Al6GaBAs8 (P3m1)

This crystal was derived from InN (P63mc) by replacing N by As, then replacing 25% of the In by Ga in an ordered pattern, then replacing In by Al, then replacing 50% of the Ga by B in an ordered pattern. Its cell repeats the parent's along one axis only, so it is a superlattice, whose gap and energy can be far from those of a well-mixed alloy.

How was it computed?
We optimised the atoms and lattice with plane-wave PBEsol in our DFT code, keeping the symmetry. We then ran the hybrid HSE06 (VASP) on the result. For comparison we relaxed it with the machine-learned potential MACE-MPA-0.

Computing times, on virtual CPUs of a shared Intel Xeon (Granite Rapids) server
Method | k-points | One run
PBEsol (our DFT code) | 7×7×1 | 1.6 min on 1 CPU
MS2 (GPAW) | 7×7×1 | not given
HSE06 (VASP) | 4×4×1 | not given
MACE-MPA-0 | n/a | under 1 s on 1 CPU
One run is the wall time to compute the 16-atom cell from scratch, at fixed geometry with those k-points, plus any analysis of its bands, orbitals and charges, which differs between methods.

Where are the atoms?
The crystal is trigonal (P3m1). Its primitive cell in POSCAR format:
Al6GaBAs8
1.0
3.9246 0 0
-1.9623 3.3988 0
0 0 26.0185
As B Ga Al
8 1 1 6
Direct
0.6667 0.3333 0.2092
0.6667 0.3333 0.72
0.6667 0.3333 0.465
0.6667 0.3333 0.9752
0.3333 0.6667 0.1039
0.3333 0.6667 0.5927
0.3333 0.6667 0.3373
0.3333 0.6667 0.8475
0.6667 0.3333 0.1289
0.6667 0.3333 0.626
0.6667 0.3333 0.3707
0.6667 0.3333 0.8808
0.3333 0.6667 0.0085
0.3333 0.6667 0.4983
0.3333 0.6667 0.243
0.3333 0.6667 0.7531

What is known of its stability?
At 0 K, PBEsol finds no imaginary vibration at the zone centre.

What does the calculation predict?
Property | Method and value
Band gap (eV) | PBEsol gives 0.10, HSE06 gives 0.80
Formation energy (eV/atom) | PBEsol gives −0.270, MACE-MPA-0 gives −0.315
Volume per atom (Å³) | PBEsol gives 21.69, MACE-MPA-0 gives 22.47
Bulk modulus (GPa) | PBEsol gives 75, MACE-MPA-0 gives 79

The PBEsol gap is so narrow that the bands may be crossed or inverted.